Relaxed structures: Sc3Pd2Zn7

In Sc3Pd2Zn7, one Pd atom in 6 was replaced by Ni, Cd or Pt. All runs used one cell of 36 atoms, in which the atoms and the lattice relaxed.

Sc3Pd2Zn7 (C2/m), relaxed in r2SCAN:
{"group": "C2/m", "cell": {"a": 8.948, "b": 5.165, "c": 8.954, "beta": 109.37}, "sites": [["Pd", "4i", 0.1657, 0.5, 0.9965], ["Sc", "2a", 0, 0, 0], ["Sc", "4i", 0.1452, 0, 0.4353], ["Zn", "2d", 0, 0.5, 0.5], ["Zn", "4i", 0.0867, 0.5, 0.2522], ["Zn", "8j", 0.1668, 0.2461, 0.7476]]}

Sc3Pd2Zn7 (C2/m), relaxed in PBEsol:
{"group": "C2/m", "cell": {"a": 8.887, "b": 5.131, "c": 8.899, "beta": 109.38}, "sites": [["Pd", "4i", 0.1657, 0.5, 0.9969], ["Sc", "2a", 0, 0, 0], ["Sc", "4i", 0.1452, 0, 0.4355], ["Zn", "2d", 0, 0.5, 0.5], ["Zn", "4i", 0.0867, 0.5, 0.2528], ["Zn", "8j", 0.1667, 0.2463, 0.7471]]}

Sc3Pd2Zn7 (C2/m), relaxed in HSE12s:
{"group": "C2/m", "cell": {"a": 9.073, "b": 5.234, "c": 9.054, "beta": 109.41}, "sites": [["Pd", "4i", 0.1656, 0.5, 0.9963], ["Sc", "2a", 0, 0, 0], ["Sc", "4i", 0.1454, 0, 0.436], ["Zn", "2d", 0, 0.5, 0.5], ["Zn", "4i", 0.0857, 0.5, 0.2493], ["Zn", "8j", 0.1678, 0.246, 0.7504]]}

Ni substituting for Pd in Sc3Pd2Zn7 (C2/m), 1 in 6, relaxed in r2SCAN:
36
Lattice="0.0014 8.9275 -0.0028 7.7336 4.465 -0.0056 -2.5733 -1.4857 -8.4095" pbc="T T T"
Pd 2.584 1.493 -8.383
Pd 0.008 5.955 -8.383
Ni 5.164 5.957 -8.392
Zn 3.878 5.215 -6.353
Zn -1.294 0.748 -6.342
Zn 1.266 0.737 -6.286
Zn 2.586 3.005 -6.286
Zn -1.305 5.191 -6.286
Zn 1.318 5.2 -6.286
Zn 5.158 7.434 -6.347
Zn -0.005 7.466 -6.288
Zn 3.888 9.654 -6.29
Sc -0.001 2.975 -4.752
Sc 5.158 2.982 -4.762
Sc 2.585 7.439 -4.762
Zn 2.569 1.497 -4.197
Zn 0.004 5.939 -4.197
Zn 5.169 5.96 -4.217
Sc 0.002 0.006 -3.66
Sc 2.576 4.463 -3.66
Sc 5.163 8.927 -3.665
Zn 3.886 2.245 -2.124
Zn 1.253 2.255 -2.076
Zn 0.002 4.421 -2.076
Zn 5.16 4.446 -2.133
Zn 1.31 6.707 -2.124
Zn 3.854 6.709 -2.133
Zn 6.483 6.718 -2.078
Zn 2.583 8.909 -2.126
Zn 6.432 11.173 -2.129
Sc 0 0.079 0
Pd 2.566 1.496 -0.028
Sc 2.512 4.426 -0.004
Pd 0.002 5.937 -0.028
Pd 5.161 5.955 -0.034
Sc 5.225 8.889 -0.006

Ni substituting for Pd in Sc3Pd2Zn7 (C2/m), 1 in 6, relaxed in PBEsol:
36
Lattice="0.0003 8.8675 -0.0021 7.6798 4.434 -0.0042 -2.5566 -1.476 -8.3583" pbc="T T T"
Pd 2.564 1.482 -8.333
Pd 0.005 5.913 -8.333
Ni 5.126 5.915 -8.345
Zn -1.285 0.743 -6.3
Zn 3.85 5.179 -6.308
Zn 5.121 7.383 -6.304
Zn 1.256 0.734 -6.242
Zn 2.569 2.984 -6.242
Zn -1.296 5.154 -6.242
Zn 1.309 5.167 -6.242
Zn -0.007 7.415 -6.242
Zn 3.858 9.588 -6.244
Sc -0.003 2.954 -4.722
Sc 5.121 2.963 -4.732
Sc 2.567 7.388 -4.732
Zn 2.55 1.486 -4.171
Zn 0.002 5.899 -4.171
Zn 5.133 5.919 -4.191
Sc 0.002 0.005 -3.636
Sc 2.557 4.432 -3.636
Sc 5.125 8.867 -3.64
Zn 1.245 2.238 -2.066
Zn 3.857 2.229 -2.116
Zn 0.001 4.393 -2.066
Zn 5.124 4.416 -2.124
Zn 1.299 6.66 -2.116
Zn 3.827 6.663 -2.124
Zn 6.435 6.671 -2.07
Zn 2.562 8.849 -2.117
Zn 6.385 11.096 -2.119
Sc -0.001 0.066 -0.001
Pd 2.552 1.483 -0.024
Sc 2.504 4.402 -0.003
Pd 0.001 5.902 -0.024
Pd 5.123 5.914 -0.03
Sc 5.177 8.834 -0.005

Ni substituting for Pd in Sc3Pd2Zn7 (C2/m), 1 in 6, relaxed in HSE06:
36
Lattice="0.0032 9.0192 -0.0037 7.8157 4.5124 -0.0074 -2.5992 -1.5006 -8.4863" pbc="T T T"
Pd 2.612 1.51 -8.46
Sc -0.068 2.966 -8.489
Pd 0.01 6.016 -8.46
Ni 5.223 6.021 -8.467
Zn 1.28 0.747 -6.362
Zn -1.306 0.755 -6.414
Zn 2.617 3.037 -6.361
Zn -1.317 5.244 -6.362
Zn 1.335 5.256 -6.361
Zn 3.921 5.269 -6.429
Zn -0.005 7.543 -6.363
Zn 5.214 7.513 -6.421
Zn 3.93 9.752 -6.367
Sc 0.003 3.008 -4.779
Sc 5.212 3.011 -4.791
Sc 2.61 7.517 -4.791
Zn 5.225 6.022 -4.258
Zn 2.597 1.513 -4.238
Zn 0.006 6.001 -4.238
Sc 0.002 0.005 -3.708
Sc 2.608 4.512 -3.708
Sc 5.218 9.02 -3.716
Zn 1.267 2.279 -2.083
Zn 3.927 2.269 -2.128
Zn 0.004 4.467 -2.083
Zn 5.219 4.494 -2.138
Zn 1.326 6.775 -2.128
Zn 3.898 6.782 -2.138
Zn 6.553 6.789 -2.084
Zn 2.61 9.002 -2.131
Zn 6.501 11.287 -2.134
Sc 0.001 0.088 0
Pd 2.593 1.513 -0.031
Pd 0.003 5.997 -0.031
Pd 5.216 6.017 -0.037
Sc 5.289 8.978 -0.008

Cd substituting for Pd in Sc3Pd2Zn7 (C2/m), 1 in 6, relaxed in r2SCAN:
36
Lattice="0.003 8.9721 -0.005 7.7746 4.4887 -0.0099 -2.5834 -1.4915 -8.4781" pbc="T T T"
Pd 0.01 5.989 -8.461
Pd 2.605 10.472 -8.466
Cd 5.195 5.989 -8.439
Zn 2.584 3.014 -6.355
Zn -1.312 5.235 -6.359
Zn 1.312 5.216 -6.355
Zn 0.019 7.503 -6.357
Zn 1.291 9.704 -6.364
Zn 3.921 9.722 -6.362
Zn 3.84 5.207 -6.252
Zn 5.187 7.541 -6.255
Zn -1.24 0.718 -6.245
Sc -0.003 2.989 -4.812
Sc 5.189 3.001 -4.8
Sc 2.604 7.479 -4.8
Zn 0.006 6.006 -4.264
Zn 2.618 10.459 -4.269
Zn 5.169 5.975 -4.246
Sc 2.586 4.483 -3.678
Sc 0.021 8.964 -3.669
Sc 5.187 8.993 -3.674
Zn 1.291 2.251 -2.225
Zn 0.006 4.477 -2.225
Zn 6.494 6.739 -2.226
Zn 5.182 4.474 -2.135
Zn 1.315 6.741 -2.137
Zn 3.876 6.736 -2.135
Zn 2.608 8.957 -2.144
Zn 3.909 11.226 -2.142
Zn 6.474 11.238 -2.149
Pd 2.504 1.541 -0.035
Sc 2.743 4.574 -0.019
Pd -0.003 5.883 -0.035
Pd 5.27 6.033 -0.032
Sc -0.001 8.799 -0.017
Sc 5.033 9.057 -0.022

Cd substituting for Pd in Sc3Pd2Zn7 (C2/m), 1 in 6, relaxed in PBEsol:
36
Lattice="0.0029 8.9102 -0.0043 7.7209 4.4576 -0.0086 -2.5665 -1.4818 -8.424" pbc="T T T"
Pd 0.009 5.946 -8.41
Cd 5.158 5.948 -8.384
Pd 2.585 10.4 -8.414
Zn 2.567 2.992 -6.309
Zn -1.302 5.198 -6.313
Zn 1.303 5.182 -6.309
Zn 0.017 7.45 -6.312
Zn 1.281 9.638 -6.317
Zn 3.891 9.654 -6.317
Zn -1.233 0.713 -6.2
Zn 3.815 5.172 -6.208
Zn 5.15 7.488 -6.209
Sc -0.003 2.968 -4.78
Sc 5.153 2.98 -4.767
Sc 2.585 7.427 -4.767
Zn 5.132 5.933 -4.215
Zn 0.005 5.965 -4.236
Zn 2.6 10.386 -4.241
Sc 2.567 4.451 -3.655
Sc 5.151 8.931 -3.651
Sc 0.02 8.902 -3.647
Zn 1.28 2.236 -2.212
Zn 0.005 4.445 -2.212
Zn 6.45 6.693 -2.212
Zn 3.877 2.239 -2.128
Zn 5.148 4.443 -2.126
Zn 1.306 6.692 -2.128
Zn 3.85 6.691 -2.126
Zn 2.587 8.895 -2.133
Zn 6.428 11.157 -2.138
Pd 2.495 1.527 -0.031
Sc 2.716 4.538 -0.021
Pd -0.002 5.851 -0.031
Pd 5.227 5.987 -0.028
Sc -0.001 8.748 -0.018
Sc 5.007 8.99 -0.022

Cd substituting for Pd in Sc3Pd2Zn7 (C2/m), 1 in 6, relaxed in HSE06:
36
Lattice="0.0051 9.0629 -0.0056 7.8564 4.5359 -0.0112 -2.6095 -1.5066 -8.5585" pbc="T T T"
Pd 0.011 6.051 -8.539
Cd 5.252 6.052 -8.518
Pd 2.636 10.577 -8.545
Zn 2.613 3.045 -6.435
Zn -1.323 5.287 -6.439
Zn 1.329 5.271 -6.435
Zn 0.021 7.581 -6.435
Zn 1.307 9.803 -6.444
Zn 3.966 9.82 -6.441
Zn -1.252 0.724 -6.312
Zn 3.88 5.26 -6.318
Zn 5.242 7.619 -6.323
Sc -0.002 3.019 -4.837
Sc 5.245 3.032 -4.82
Sc 2.633 7.557 -4.82
Zn 5.223 6.035 -4.287
Zn 0.008 6.071 -4.306
Zn 2.651 10.564 -4.311
Sc 2.614 4.529 -3.742
Sc 0.024 9.055 -3.729
Sc 5.243 9.086 -3.735
Zn 1.305 2.275 -2.239
Zn 0.008 4.523 -2.239
Zn 6.563 6.809 -2.241
Zn 6.543 11.351 -2.154
Zn 3.945 2.281 -2.141
Zn 5.239 4.522 -2.137
Zn 1.332 6.806 -2.141
Zn 3.92 6.806 -2.137
Zn 2.636 9.048 -2.148
Pd 2.527 1.558 -0.04
Sc 2.778 4.624 -0.024
Pd -0.003 5.94 -0.04
Pd 5.332 6.099 -0.036
Sc 5.082 9.152 -0.019
Sc 7.857 13.417 -0.025

Pt substituting for Pd in Sc3Pd2Zn7 (C2/m), 1 in 6, relaxed in r2SCAN:
36
Lattice="0.0015 8.9491 -0.0031 7.7523 4.4758 -0.0062 -2.5791 -1.489 -8.4477" pbc="T T T"
Pd 0.006 5.971 -8.423
Pt 5.176 5.971 -8.417
Pd 2.592 10.443 -8.427
Zn -1.265 0.731 -6.31
Zn 1.278 0.738 -6.319
Zn 2.586 3.004 -6.319
Zn -1.305 5.212 -6.319
Zn 1.312 5.212 -6.319
Zn 3.854 5.208 -6.321
Zn 0.001 7.479 -6.322
Zn 5.17 7.489 -6.316
Zn 3.896 9.685 -6.325
Sc 0.009 2.988 -4.757
Sc 2.581 7.463 -4.768
Sc 5.172 11.927 -4.771
Zn 2.584 1.495 -4.223
Zn 0.004 5.964 -4.223
Zn 5.173 5.97 -4.229
Sc -0.002 0.001 -3.695
Sc 2.594 4.481 -3.694
Sc 5.169 8.948 -3.701
Zn 1.278 2.251 -2.131
Zn 3.899 2.251 -2.138
Zn 0.005 4.455 -2.131
Zn 5.175 4.452 -2.139
Zn 1.316 6.725 -2.138
Zn 3.86 6.729 -2.139
Zn 6.479 6.723 -2.131
Zn 2.588 8.928 -2.14
Zn 6.445 11.2 -2.143
Sc 0.001 0.062 0
Sc 2.531 4.444 -0.009
Pd 0.003 5.992 -0.033
Pd 5.14 5.951 -0.035
Sc 5.224 8.92 -0.006
Pd 2.609 10.429 -0.036

Pt substituting for Pd in Sc3Pd2Zn7 (C2/m), 1 in 6, relaxed in PBEsol:
36
Lattice="0.0004 8.8909 -0.0022 7.7004 4.4458 -0.0044 -2.5632 -1.4799 -8.3965" pbc="T T T"
Sc -2.563 -1.429 -8.395
Pd 0.004 5.93 -8.375
Pt 5.138 5.93 -8.368
Sc 2.615 7.386 -8.399
Pd 2.572 10.374 -8.377
Zn -1.258 0.727 -6.267
Zn 1.27 0.733 -6.275
Zn 2.568 2.984 -6.276
Zn -1.297 5.179 -6.275
Zn 1.301 5.177 -6.276
Zn 3.828 5.174 -6.274
Zn 0.001 7.429 -6.278
Zn 5.135 7.438 -6.271
Zn 3.869 9.622 -6.281
Sc 0.007 2.968 -4.728
Sc 2.563 7.413 -4.738
Sc 5.136 11.849 -4.74
Zn 2.567 1.484 -4.198
Zn 0.002 5.926 -4.198
Zn 5.137 5.929 -4.201
Sc -0.002 0.001 -3.671
Sc 2.575 4.45 -3.671
Sc 5.133 8.889 -3.675
Zn 1.269 2.235 -2.124
Zn 0.003 4.427 -2.124
Zn 5.137 4.423 -2.129
Zn 1.305 6.681 -2.129
Zn 3.833 6.682 -2.129
Zn 6.434 6.678 -2.124
Zn 2.57 8.87 -2.13
Zn 3.872 11.125 -2.131
Zn 6.401 11.127 -2.132
Sc 2.523 4.42 -0.005
Pd 0.002 5.948 -0.029
Pd 5.111 5.915 -0.03
Pd 2.586 10.364 -0.031

Pt substituting for Pd in Sc3Pd2Zn7 (C2/m), 1 in 6, relaxed in HSE06:
36
Lattice="0.0034 9.0387 -0.0039 7.8329 4.5223 -0.0079 -2.6045 -1.5037 -8.5237" pbc="T T T"
Pd 0.008 6.032 -8.5
Pt 5.233 6.033 -8.492
Pd 2.623 10.548 -8.504
Zn -1.278 0.739 -6.382
Zn 2.612 3.035 -6.393
Zn -1.317 5.267 -6.393
Zn 1.326 5.263 -6.393
Zn 3.896 5.262 -6.399
Zn 0.005 7.555 -6.398
Zn 5.225 7.564 -6.39
Zn 1.298 9.783 -6.397
Zn 3.94 9.784 -6.402
Sc 0.013 3.02 -4.782
Sc 2.608 7.539 -4.799
Sc 5.227 12.046 -4.803
Zn 2.61 1.512 -4.26
Zn 0.006 6.023 -4.26
Zn 5.229 6.031 -4.268
Sc 5.224 9.039 -3.756
Sc -0.002 0 -3.748
Sc 2.624 4.527 -3.744
Zn 1.289 2.274 -2.135
Zn 0.006 4.498 -2.135
Zn 5.227 4.498 -2.143
Zn 1.33 6.796 -2.141
Zn 3.9 6.796 -2.143
Zn 6.548 6.792 -2.133
Zn 2.62 9.02 -2.143
Zn 3.945 11.311 -2.145
Zn 6.516 11.316 -2.147
Sc 0.003 0.081 -0.001
Sc 2.543 4.48 -0.007
Pd 0.006 6.042 -0.035
Pd 5.2 6.015 -0.037
Sc 5.296 9.003 -0.009
Pd 2.63 10.542 -0.039

Pt substituting for Pd in Sc3Pd2Zn7 (C2/m), 1 in 6, relaxed in HSE12s:
36
Lattice="0.0032 9.0682 -0.0039 7.8581 4.5369 -0.0078 -2.613 -1.5086 -8.5419" pbc="T T T"
Pd 0.008 6.051 -8.518
Pt 5.25 6.053 -8.51
Pd 2.63 10.582 -8.522
Zn -1.282 0.742 -6.405
Zn 2.62 3.045 -6.415
Zn -1.322 5.284 -6.415
Zn 1.33 5.28 -6.415
Zn 3.909 5.279 -6.421
Zn 0.006 7.579 -6.42
Zn 5.243 7.589 -6.413
Zn 1.301 9.815 -6.419
Zn 3.953 9.817 -6.424
Sc 0.013 3.029 -4.802
Sc 2.616 7.563 -4.82
Sc 5.244 12.085 -4.824
Zn 2.619 1.517 -4.269
Zn 0.006 6.043 -4.269
Zn 5.245 6.051 -4.276
Sc 5.24 9.068 -3.753
Sc -0.002 0 -3.745
Sc 2.633 4.542 -3.741
Zn 1.293 2.281 -2.131
Zn 0.005 4.512 -2.131
Zn 5.243 4.512 -2.138
Zn 1.334 6.818 -2.137
Zn 3.912 6.817 -2.138
Zn 6.569 6.815 -2.13
Zn 2.628 9.048 -2.139
Zn 3.958 11.348 -2.14
Zn 6.536 11.353 -2.143
Sc 0.002 0.086 -0.001
Sc 2.547 4.493 -0.006
Pd 5.218 6.035 -0.037
Pd 0.005 6.061 -0.035
Sc 5.316 9.029 -0.009
Pd 2.638 10.575 -0.039
